Relaxed structures: SnO2

Biaxial strain was applied to SnO2 in the (100) plane. Positive strain is tensile. The atoms and the rest of the lattice relaxed, so that the only stress is the imposed one.

SnO2 (P42/mnm), relaxed in r2SCAN-L (VASP):
{"group": "P4_2/mnm", "cell": {"a": 4.775, "c": 3.223}, "sites": [["O", "4f", 0.1939, 0.8061, 0.5], ["Sn", "2a", 0, 0, 0]]}

SnO2 (P42/mnm), -1.2% biaxial strain in the (100) plane, relaxed in HSE06 (our DFT code):
{"group": "Pnnm", "cell": {"a": 4.698, "b": 4.828, "c": 3.15}, "sites": [["O", "4g", 0.1983, 0.8095, 0.5], ["Sn", "2a", 0, 0, 0]]}

SnO2 (P42/mnm), -1.2% biaxial strain in the (100) plane, relaxed in PBEsol (VASP):
{"group": "Pnnm", "cell": {"a": 4.716, "b": 4.85, "c": 3.178}, "sites": [["O", "4g", 0.2003, 0.8116, 0.5], ["Sn", "2a", 0, 0, 0]]}

SnO2 (P42/mnm), -1.2% biaxial strain in the (100) plane, relaxed in r2SCAN (our DFT code):
{"group": "Pnnm", "cell": {"a": 4.703, "b": 4.834, "c": 3.162}, "sites": [["O", "4g", 0.1993, 0.81, 0.5], ["Sn", "2a", 0, 0, 0]]}

SnO2 (P42/mnm), -1.2% biaxial strain in the (100) plane, relaxed in r2SCAN+SOC (our DFT code):
{"group": "Pnnm", "cell": {"a": 4.702, "b": 4.833, "c": 3.162}, "sites": [["O", "4g", 0.1992, 0.8099, 0.5], ["Sn", "2a", 0, 0, 0]]}

SnO2 (P42/mnm), -1.2% biaxial strain in the (100) plane, relaxed in r2SCAN-L (VASP):
{"group": "Pnnm", "cell": {"a": 4.717, "b": 4.851, "c": 3.184}, "sites": [["O", "4g", 0.1994, 0.8105, 0.5], ["Sn", "2a", 0, 0, 0]]}

SnO2 (P42/mnm), -1.2% biaxial strain in the (100) plane, relaxed in r2SCAN0 (our DFT code):
{"group": "Pnnm", "cell": {"a": 4.664, "b": 4.793, "c": 3.134}, "sites": [["O", "4g", 0.1989, 0.8092, 0.5], ["Sn", "2a", 0, 0, 0]]}

SnO2 (P42/mnm), -2.4% biaxial strain in the (100) plane, relaxed in HSE06 (our DFT code):
{"group": "Pnnm", "cell": {"a": 4.641, "b": 4.901, "c": 3.112}, "sites": [["O", "4g", 0.2043, 0.8138, 0.5], ["Sn", "2a", 0, 0, 0]]}

SnO2 (P42/mnm), -2.4% biaxial strain in the (100) plane, relaxed in PBEsol (VASP):
{"group": "Pnnm", "cell": {"a": 4.659, "b": 4.924, "c": 3.139}, "sites": [["O", "4g", 0.2072, 0.8166, 0.5], ["Sn", "2a", 0, 0, 0]]}

SnO2 (P42/mnm), -2.4% biaxial strain in the (100) plane, relaxed in r2SCAN (our DFT code):
{"group": "Pnnm", "cell": {"a": 4.646, "b": 4.906, "c": 3.124}, "sites": [["O", "4g", 0.206, 0.8149, 0.5], ["Sn", "2a", 0, 0, 0]]}

SnO2 (P42/mnm), -2.4% biaxial strain in the (100) plane, relaxed in r2SCAN+SOC (our DFT code):
{"group": "Pnnm", "cell": {"a": 4.645, "b": 4.906, "c": 3.124}, "sites": [["O", "4g", 0.206, 0.8149, 0.5], ["Sn", "2a", 0, 0, 0]]}

SnO2 (P42/mnm), -2.4% biaxial strain in the (100) plane, relaxed in r2SCAN-L (VASP):
{"group": "Pnnm", "cell": {"a": 4.66, "b": 4.927, "c": 3.146}, "sites": [["O", "4g", 0.2064, 0.8157, 0.5], ["Sn", "2a", 0, 0, 0]]}

SnO2 (P42/mnm), -2.4% biaxial strain in the (100) plane, relaxed in r2SCAN0 (our DFT code):
{"group": "Pnnm", "cell": {"a": 4.607, "b": 4.865, "c": 3.095}, "sites": [["O", "4g", 0.2051, 0.8137, 0.5], ["Sn", "2a", 0, 0, 0]]}

SnO2 (P42/mnm), -3.6% biaxial strain in the (100) plane, relaxed in HSE06 (our DFT code):
{"group": "Pnnm", "cell": {"a": 4.584, "b": 4.971, "c": 3.074}, "sites": [["O", "4g", 0.2111, 0.8185, 0.5], ["Sn", "2a", 0, 0, 0]]}

SnO2 (P42/mnm), -3.6% biaxial strain in the (100) plane, relaxed in PBEsol (VASP):
{"group": "Pnnm", "cell": {"a": 4.601, "b": 4.996, "c": 3.101}, "sites": [["O", "4g", 0.2151, 0.822, 0.5], ["Sn", "2a", 0, 0, 0]]}

SnO2 (P42/mnm), -3.6% biaxial strain in the (100) plane, relaxed in r2SCAN (our DFT code):
{"group": "Pnnm", "cell": {"a": 4.589, "b": 4.977, "c": 3.085}, "sites": [["O", "4g", 0.2132, 0.8199, 0.5], ["Sn", "2a", 0, 0, 0]]}

SnO2 (P42/mnm), -3.6% biaxial strain in the (100) plane, relaxed in LDA (GPAW):
{"group": "Pnnm", "cell": {"a": 4.538, "b": 4.928, "c": 3.065}, "sites": [["O", "4g", 0.2156, 0.822, 0.5], ["Sn", "2a", 0, 0, 0]]}

SnO2 (P42/mnm), -3.6% biaxial strain in the (100) plane, relaxed in r2SCAN+SOC (our DFT code):
{"group": "Pnnm", "cell": {"a": 4.588, "b": 4.977, "c": 3.085}, "sites": [["O", "4g", 0.2133, 0.82, 0.5], ["Sn", "2a", 0, 0, 0]]}

SnO2 (P42/mnm), -3.6% biaxial strain in the (100) plane, relaxed in r2SCAN-L (VASP):
{"group": "Pnnm", "cell": {"a": 4.603, "b": 4.999, "c": 3.107}, "sites": [["O", "4g", 0.2139, 0.8208, 0.5], ["Sn", "2a", 0, 0, 0]]}

SnO2 (P42/mnm), -3.6% biaxial strain in the (100) plane, relaxed in r2SCAN0 (our DFT code):
{"group": "Pnnm", "cell": {"a": 4.551, "b": 4.935, "c": 3.057}, "sites": [["O", "4g", 0.2121, 0.8185, 0.5], ["Sn", "2a", 0, 0, 0]]}

SnO2 (P42/mnm), -3.6% biaxial strain in the (100) plane, other dimensions held, relaxed in HSE06 (our DFT code):
{"group": "Pnnm", "cell": {"a": 4.584, "b": 4.755, "c": 3.074}, "sites": [["O", "4g", 0.216, 0.823, 0.5], ["Sn", "2a", 0, 0, 0]]}

SnO2 (P42/mnm), -3.6% biaxial strain in the (100) plane, other dimensions held, relaxed in PBEsol (VASP):
{"group": "Pnnm", "cell": {"a": 4.601, "b": 4.773, "c": 3.101}, "sites": [["O", "4g", 0.223, 0.8303, 0.5], ["Sn", "2a", 0, 0, 0]]}

SnO2 (P42/mnm), -3.6% biaxial strain in the (100) plane, other dimensions held, relaxed in r2SCAN (our DFT code):
{"group": "Pnnm", "cell": {"a": 4.589, "b": 4.76, "c": 3.085}, "sites": [["O", "4g", 0.2191, 0.8258, 0.5], ["Sn", "2a", 0, 0, 0]]}

SnO2 (P42/mnm), -3.6% biaxial strain in the (100) plane, other dimensions held, relaxed in r2SCAN+SOC (our DFT code):
{"group": "Pnnm", "cell": {"a": 4.588, "b": 4.759, "c": 3.085}, "sites": [["O", "4g", 0.2191, 0.8258, 0.5], ["Sn", "2a", 0, 0, 0]]}

SnO2 (P42/mnm), -3.6% biaxial strain in the (100) plane, other dimensions held, relaxed in r2SCAN-L (VASP):
{"group": "Pnnm", "cell": {"a": 4.603, "b": 4.775, "c": 3.107}, "sites": [["O", "4g", 0.2202, 0.8273, 0.5], ["Sn", "2a", 0, 0, 0]]}

SnO2 (P42/mnm), -3.6% biaxial strain in the (100) plane, other dimensions held, relaxed in r2SCAN0 (our DFT code):
{"group": "Pnnm", "cell": {"a": 4.551, "b": 4.72, "c": 3.057}, "sites": [["O", "4g", 0.2179, 0.8242, 0.5], ["Sn", "2a", 0, 0, 0]]}
